Relaxed structures: Pt2S2SeTe

Superlattices of Pt2S2SeTe and Sn2S2SeTe were built with (001) interfaces. Each has n planes of Pt and then n of Sn, and n was varied. Indices refer to the conventional cell of the ordered crystal (Pm). On the hexagonal axes of the simpler crystal in which Se and Te aren't told apart, (001) is of the type {10-10}. Each stands free: its atoms and lattice relaxed, so the two kinds of layer share one in-plane lattice. The two pure crystals are given unstrained, in the same structure.

SnPtS2SeTe (Pm), 2 + 2 superlattice, relaxed in PBEsol (GPAW):
{"group": "Pm", "cell": {"a": 5.723, "b": 3.765, "c": 12.942, "beta": 90.42}, "sites": [["Pt", "1a", 0.0015, 0, 0.6708], ["Pt", "1b", 0.019, 0.5, 0.9126], ["S", "1a", 0.2289, 0, 0.8317], ["S", "1a", 0.2706, 0, 0.3362], ["S", "1b", 0.2134, 0.5, 0.5991], ["S", "1b", 0.2539, 0.5, 0.0681], ["Se", "1b", 0.7422, 0.5, 0.2474], ["Se", "1b", 0.7843, 0.5, 0.7523], ["Sn", "1a", 0.028, 0, 0.1671], ["Sn", "1b", 0.0091, 0.5, 0.4175], ["Te", "1a", 0.7046, 0, 0.5141], ["Te", "1a", 0.7443, 0, 0.983]]}
